Crystal record: ScPdCuSn (F-43m)

The starting structure is a calculated one from the Open Quantum Materials Database.

Method
r2SCAN: meta-GGA DFT (our DFT code), gave the structure
HSE06: hybrid DFT (our DFT code), relaxed for itself
PBEsol: plane-wave DFT (our DFT code), relaxed for itself
RPA@r2SCAN: random-phase approximation (VASP), at the r2SCAN geometry

Computing times, on virtual CPUs of a shared AMD EPYC server
Method | k-points | One run
r2SCAN (our DFT code) | 11×11×11 | 26 s on 1 CPU
r2SCAN (VASP) | 11×11×11 | not given
PBEsol (our DFT code) | 11×11×11 | 18 s on 1 CPU
TM (VASP) | 11×11×11 | not given
r2SCAN+SOC (our DFT code) | 11×11×11 | 64 s on 1 CPU
HSE06 (our DFT code) | 9×9×9 | 28 s on 6 CPUs
HSE12s (our DFT code) | 9×9×9 | 28 s on 6 CPUs
RPA@r2SCAN (VASP) | n/a | not given
One run is the wall time to compute the 4-atom cell from scratch, at fixed geometry with those k-points, plus any analysis of its bands, orbitals and charges, which differs between methods. The RPA's time for a cell covers about twenty starts of its program, on the primitive cell and several k-meshes, which count as one run.

The RPA's numerical error is about 5 meV per atom in a crystal with a clear gap and 15 in one without, or at times three times that, so it doesn't resolve smaller differences. The Fermi velocity is from interpolated bands, which at times puts it 10 to 20% too low. HSE06 tends to make a metal's bands too wide and its moments too large, so a GGA is often nearer to measurement. The density of states is a broadened average over interpolated bands, and can be 20% or more from the value at the Fermi level itself.

Properties
Property | r2SCAN | HSE06 | PBEsol | RPA@r2SCAN
Formation energy (eV/atom) | −0.639 | −0.769 | −0.658 | −0.681
Volume per atom (Å³) | 16.88 | 17.00 | 16.54 | n/a
Bulk modulus (GPa) | n/a | 120 | 128 | n/a
Density of states at E_F (states/eV per atom) | 0.34 | 0.26 | 0.37 | n/a
Shear modulus (GPa) | n/a | 35 | 32 | n/a
Highest phonon at Γ (cm⁻¹) | 218 | 220 | 220 | n/a
Mean Fermi velocity (10⁵ m/s) | 5.6 | 6.5 | 5.3 | n/a

It has no band gap in r2SCAN. It has none in HSE06 or HSE12s either. BLYP in the program VASP disagrees on the volume per atom, giving 18.34 Å³.

Stability
At 0 K, r2SCAN finds no imaginary vibration at the zone centre, though the machine-learned potential PET-MAD-S 1.6 finds a vibration that is very soft or unstable.

Structure
{"space_group": "F-43m (No. 216)", "abc_angstrom": [6.464, 6.464, 6.464], "angles": [90, 90, 90], "sites": [["Sc", "4a", 0, 0, 0], ["Cu", "4d", 0.25, 0.25, 0.75], ["Pd", "4c", 0.25, 0.25, 0.25], ["Sn", "4b", 0, 0, 0.5]]}